Relaxed structures: SrCa3Ge2

Films of SrCa3Ge2 were cut with (010) or (110) faces. Each has the bulk's composition, and bare surfaces. Indices refer to the conventional cell of the ordered crystal (Pmc21). The in-plane lattice was held at the bulk's, and all atoms relaxed.

SrCa3Ge2 (Pmc21), relaxed in r2SCAN+D3(BJ)-ATM:
{"group": "Pmc2_1", "cell": {"a": 4.871, "b": 9.006, "c": 7.851}, "sites": [["Ca", "2a", 0, 0.3301, 0.3687], ["Ca", "2b", 0.5, 0.1795, 0.6696], ["Ca", "2b", 0.5, 0.4271, 0.0421], ["Ge", "2a", 0, 0.3561, 0.7565], ["Ge", "2b", 0.5, 0.1491, 0.2796], ["Sr", "2a", 0, 0.0698, 0.0006]]}

The (010) surface of SrCa3Ge2 (Pmc21), 9.0 Å film, relaxed in HSE06:
12
Lattice="7.9467 0 0 0 4.9074 0 0 0 20.7433" pbc="T T F"
Sr 0.471 0 6.519
Ca 5.064 2.454 7.346
Ge 2.131 2.454 7.458
Ge 6.103 0 8.812
Ca 2.962 0 8.955
Ca 0.093 2.454 9.589
Ca 4.067 2.454 11.155
Ca 6.936 0 11.788
Ge 2.129 0 11.931
Ge 6.105 2.454 13.285
Ca 1.09 2.454 13.397
Sr 4.444 0 14.224

The (010) surface of SrCa3Ge2 (Pmc21), 9.0 Å film, relaxed in PBEsol:
12
Lattice="7.7929 0 0 0 4.8563 0 0 0 20.7433" pbc="T T F"
Sr 0.427 0 6.554
Ca 4.997 2.428 7.378
Ge 2.08 2.428 7.485
Ge 5.982 0 8.867
Ca 2.889 0 8.957
Ca 0.123 2.428 9.663
Ca 4.02 2.428 11.081
Ca 6.785 0 11.786
Ge 2.086 0 11.877
Ge 5.976 2.428 13.259
Ca 1.101 2.428 13.365
Sr 4.324 0 14.189

The (010) surface of SrCa3Ge2 (Pmc21), 9.0 Å film, relaxed in r2SCAN:
12
Lattice="7.9126 0 0 0 4.8948 0 0 0 20.7433" pbc="T T F"
Sr 0.481 0 6.53
Ca 5.041 2.447 7.353
Ge 2.123 2.447 7.498
Ge 6.074 0 8.818
Ca 2.953 0 8.974
Ca 0.081 2.447 9.601
Ca 4.037 2.447 11.142
Ca 6.909 0 11.769
Ge 2.118 0 11.925
Ge 6.079 2.447 13.246
Ca 1.085 2.447 13.391
Sr 4.437 0 14.214

The (010) surface of SrCa3Ge2 (Pmc21), 9.0 Å film, relaxed in r2SCAN+D3(BJ)-ATM:
12
Lattice="7.8504 0 0 0 4.8696 0 0 0 20.7433" pbc="T T F"
Sr 0.462 0 6.529
Ca 5.014 2.435 7.362
Ge 2.1 2.435 7.49
Ge 6.024 0 8.844
Ca 2.922 0 8.969
Ca 0.098 2.435 9.629
Ca 4.023 2.435 11.115
Ca 6.847 0 11.774
Ge 2.098 0 11.899
Ge 6.025 2.435 13.253
Ca 1.089 2.435 13.382
Sr 4.388 0 14.214

The (110) surface of SrCa3Ge2 (Pmc21), 8.5 Å film, relaxed in HSE06:
24
Lattice="7.9467 0 0 0 10.3463 0 0 0 20.9518" pbc="T T F"
Sr 7.533 9.874 6.729
Ca 4.671 4.745 6.99
Ca 1.449 2.587 7.466
Ca 2.836 7.724 7.568
Ge 6.362 2.357 7.793
Ge 5.825 7.475 7.912
Ge 2.245 5.088 8.92
Ca 7.241 5.064 8.945
Ca 5.029 10.168 8.944
Ge 2.04 10.269 8.871
Sr 4.049 2.927 10.294
Ca 0.26 8.235 10.291
Sr 0.076 1.744 10.658
Ca 4.233 6.782 10.661
Ca 1.056 4.85 12.008
Ge 6.218 9.929 12.032
Ca 3.268 9.953 12.007
Ge 6.014 4.748 12.081
Ge 1.851 7.543 13.04
Ge 2.389 2.314 13.159
Ca 6.81 7.293 13.384
Ca 5.423 2.084 13.486
Ca 0.697 10.273 13.962
Sr 3.559 5.144 14.222

The (110) surface of SrCa3Ge2 (Pmc21), 8.5 Å film, relaxed in PBEsol:
24
Lattice="7.7929 0 0 0 10.2207 0 0 0 20.9518" pbc="T T F"
Sr 7.383 9.757 6.75
Ca 4.584 4.694 7.003
Ca 1.451 2.545 7.49
Ca 2.755 7.625 7.581
Ge 6.237 2.321 7.822
Ge 5.716 7.376 7.934
Ge 2.209 5.028 8.944
Ge 1.996 10.136 8.904
Ca 7.083 4.988 8.979
Ca 4.949 10.034 8.975
Sr 3.977 2.878 10.293
Ca 0.244 8.105 10.293
Sr 0.08 1.737 10.659
Ca 4.14 6.73 10.659
Ge 5.892 4.699 12.047
Ca 1.053 4.801 11.976
Ca 3.187 9.847 11.973
Ge 6.105 9.807 12.007
Ge 1.82 7.459 13.018
Ge 2.34 2.293 13.13
Ca 6.651 7.21 13.371
Ca 5.347 2.069 13.462
Ca 0.688 10.141 13.949
Sr 3.487 5.078 14.202

The (110) surface of SrCa3Ge2 (Pmc21), 8.5 Å film, relaxed in r2SCAN+D3(BJ)-ATM:
24
Lattice="7.8504 0 0 0 10.2405 0 0 0 20.9518" pbc="T T F"
Sr 7.429 9.766 6.724
Ca 4.625 4.698 6.992
Ca 1.452 2.539 7.483
Ca 2.784 7.628 7.581
Ge 6.284 2.331 7.801
Ge 5.755 7.394 7.921
Ge 2.216 5.024 8.945
Ge 2.02 10.146 8.907
Ca 7.144 5.009 8.961
Ca 4.98 10.063 8.957
Sr 4.009 2.877 10.295
Ca 0.244 8.131 10.295
Sr 0.083 1.746 10.657
Ca 4.169 6.733 10.657
Ge 5.945 4.718 12.045
Ca 1.055 4.801 11.995
Ge 6.141 9.84 12.007
Ca 3.218 9.854 11.991
Ge 1.829 7.47 13.031
Ge 2.359 2.292 13.151
Ca 6.709 7.236 13.371
Ca 5.378 2.084 13.469
Ca 0.7 10.166 13.96
Sr 3.504 5.098 14.228
